Relaxed structures: In3GaSe3S

One point defect at a time was put into In3GaSe3S: Se vacancy (site 2 of 3); H interstitial. The perfect cell has 32 atoms. Its lattice was held, and the atoms relaxed.

In3GaSe3S (P3m1), relaxed in PBE+D3(BJ) (VASP):
{"group": "P3m1", "cell": {"a": 3.924, "c": 16.443}, "sites": [["Ga", "1c", "2/3", "1/3", 0.8366], ["In", "1a", 0, 0, 0.159], ["In", "1a", 0, 0, 0.3286], ["In", "1c", "2/3", "1/3", 0.6773], ["S", "1c", "2/3", "1/3", 0.0884], ["Se", "1a", 0, 0, 0.5954], ["Se", "1a", 0, 0, 0.9043], ["Se", "1c", "2/3", "1/3", 0.4103]]}

A neutral Se vacancy (site 2 of 3) in In3GaSe3S (P3m1), 32-atom cell, relaxed in PBE+D3(BJ) (VASP):
{"group": "P3m1", "cell": {"a": 7.847, "c": 16.443}, "sites": [["Ga", "1b", "1/3", "2/3", 0.1599], ["Ga", "3d", 0.3188, 0.1594, 0.1602], ["In", "1a", 0, 0, 0.6713], ["In", "1a", 0, 0, 0.8409], ["In", "1b", "1/3", "2/3", 0.3193], ["In", "3d", 0.3317, 0.1659, 0.3225], ["In", "3d", 0.5001, 0.0002, 0.673], ["In", "3d", 0.5004, 0.0008, 0.843], ["S", "1b", "1/3", "2/3", 0.9126], ["S", "3d", 0.331, 0.1655, 0.9136], ["Se", "1a", 0, 0, 0.4062], ["Se", "1b", "1/3", "2/3", 0.5912], ["Se", "3d", 0.0026, 0.5013, 0.4035], ["Se", "3d", 0.3345, 0.1672, 0.5906], ["Se", "3d", 0.5008, 0.0016, 0.0947]]}

A neutral H interstitial in In3GaSe3S (P3m1), 32-atom cell, relaxed in PBE+D3(BJ) (VASP):
{"group": "P3m1", "cell": {"a": 7.847, "c": 16.443}, "sites": [["Ga", "1a", 0, 0, 0.1396], ["Ga", "3d", 0.5032, 0.0064, 0.1571], ["H", "1a", 0, 0, 0.2414], ["In", "1a", 0, 0, 0.3608], ["In", "1c", "2/3", "1/3", 0.6703], ["In", "1c", "2/3", "1/3", 0.8398], ["In", "3d", 0.1664, 0.3328, 0.8387], ["In", "3d", 0.1669, 0.3339, 0.6688], ["In", "3d", 0.5048, 0.0097, 0.3168], ["S", "1a", 0, 0, 0.9105], ["S", "3d", 0.0006, 0.5003, 0.9097], ["Se", "1a", 0, 0, 0.5863], ["Se", "1c", "2/3", "1/3", 0.0867], ["Se", "1c", "2/3", "1/3", 0.4062], ["Se", "3d", 0.1697, 0.3394, 0.0893], ["Se", "3d", 0.1802, 0.3603, 0.4063], ["Se", "3d", 0.501, 0.0019, 0.5872]]}
